Relaxed structures: MgZnO2

The crystal structure of MgZnO2 was changed from Cm to R-3m or P3m1. The composition was held, and the atoms and the lattice relaxed within each structure's symmetry.

MgZnO2 (Cm), relaxed in r2SCAN (VASP):
{"group": "Cm", "cell": {"a": 21.335, "b": 3.263, "c": 5.632, "beta": 105.22}, "sites": [["Mg", "2a", 0.1262, 0.5, 0.2935], ["Mg", "2a", 0.1267, 0, 0.7923], ["Mg", "2a", 0.2507, 0, 0.582], ["Mg", "2a", 0.3756, 0, 0.0463], ["O", "2a", 0.03, 0.5, 0.1973], ["O", "2a", 0.0306, 0, 0.6981], ["O", "2a", 0.1535, 0.5, 0.9862], ["O", "2a", 0.1549, 0, 0.4872], ["O", "2a", 0.2784, 0.5, 0.4465], ["O", "2a", 0.2798, 0, 0.9435], ["O", "2a", 0.4034, 0, 0.7397], ["O", "2a", 0.4038, 0.5, 0.2357], ["Zn", "2a", 0.0001, 0.5, 0.8326], ["Zn", "2a", 0.0002, 0, 0.3349], ["Zn", "2a", 0.2501, 0.5, 0.0829], ["Zn", "2a", 0.3753, 0.5, 0.5407]]}

MgZnO2 (Cm), relaxed in AM05 (SIESTA):
{"group": "Cm", "cell": {"a": 21.321, "b": 3.297, "c": 5.684, "beta": 105.35}, "sites": [["Mg", "2a", 0.126, 0.5, 0.2931], ["Mg", "2a", 0.1273, 0, 0.7935], ["Mg", "2a", 0.2517, 0, 0.5817], ["Mg", "2a", 0.3765, 0, 0.049], ["O", "2a", 0.0284, 0.5, 0.1949], ["O", "2a", 0.0298, 0, 0.698], ["O", "2a", 0.1536, 0.5, 0.9867], ["O", "2a", 0.1546, 0, 0.4864], ["O", "2a", 0.2787, 0.5, 0.4442], ["O", "2a", 0.2792, 0, 0.9447], ["O", "2a", 0.4027, 0, 0.7374], ["O", "2a", 0.4041, 0.5, 0.2382], ["Zn", "2a", 0.0006, 0, 0.3363], ["Zn", "2a", 0.2505, 0.5, 0.0831], ["Zn", "2a", 0.3758, 0.5, 0.5411], ["Zn", "2a", 0.4997, 0, 0.8309]]}

MgZnO2 (P3m1), relaxed in AM05 (SIESTA):
{"group": "P3m1", "cell": {"a": 3.298, "c": 5.111}, "sites": [["Mg", "1b", "1/3", "2/3", 0.4941], ["O", "1b", "1/3", "2/3", 0.8869], ["O", "1c", "2/3", "1/3", 0.39], ["Zn", "1c", "2/3", "1/3", 0.0009]]}
